Computed properties of Ge4SnSTe4 (R-3m)

Ge4SnSTe4 was modelled from Pb4SnSTe4 (R-3m; itself made from PbTe by substitution) by replacing Pb by Ge.

Method
The geometry is from r2SCAN (VASP, 500 eV cutoff) under symmetry constraints. Values from PBEsol (VASP) and the machine-learned potential PET-OMAD-S follow a separate relaxation.

Computing times, on virtual CPUs of a shared Intel Xeon server
Method | k-points | One run
r2SCAN (VASP) | 9×9×9 | 3.2 min on 16 CPUs
PBEsol (VASP) | 9×9×9 | 2.8 min on 8 CPUs
r2SCAN-L (VASP) | 9×9×9 | 3.6 min on 8 CPUs
PET-OMAD-S | n/a | under 1 s on 1 CPU
One run is the wall time to compute the 10-atom cell from scratch, at fixed geometry with those k-points, plus any analysis of its bands, orbitals and charges, which differs between methods.

A machine-learned potential finds that this structure, once disturbed, distorts and gains at least 31 meV per atom. The formation energy's elemental references include the S8 molecule.

Structure
The crystal is trigonal (R-3m). Its primitive cell in fractional coordinates:
a, b, c = 4.196, 4.196, 17.298 Å; α, β, γ = 96.97°, 96.97°, 60°
S 0 0 0
Sn 0.5 0.5 0.5
Te 0.6059 0.6059 0.8177
Te 0.2053 0.2053 0.6159
Te 0.7947 0.7947 0.3841
Te 0.3941 0.3941 0.1823
Ge 0.3063 0.3063 0.9189
Ge 0.9056 0.9056 0.7167
Ge 0.0944 0.0944 0.2833
Ge 0.6937 0.6937 0.0811

Sn has 6 Te at 3.13 Å.

Stability
At 0 K, PET-OMAD-S finds it unstable, with imaginary vibration at the zone centre (down to 83i cm⁻¹).

Properties
Formation energy (eV/atom): r2SCAN gives −0.049, PBEsol gives −0.138, PET-OMAD-S gives −0.145
Volume per atom (Å³): r2SCAN gives 26.11, PBEsol gives 25.21, PET-OMAD-S gives 25.18
Bulk modulus (GPa): PET-OMAD-S gives 52

It has no band gap in r2SCAN.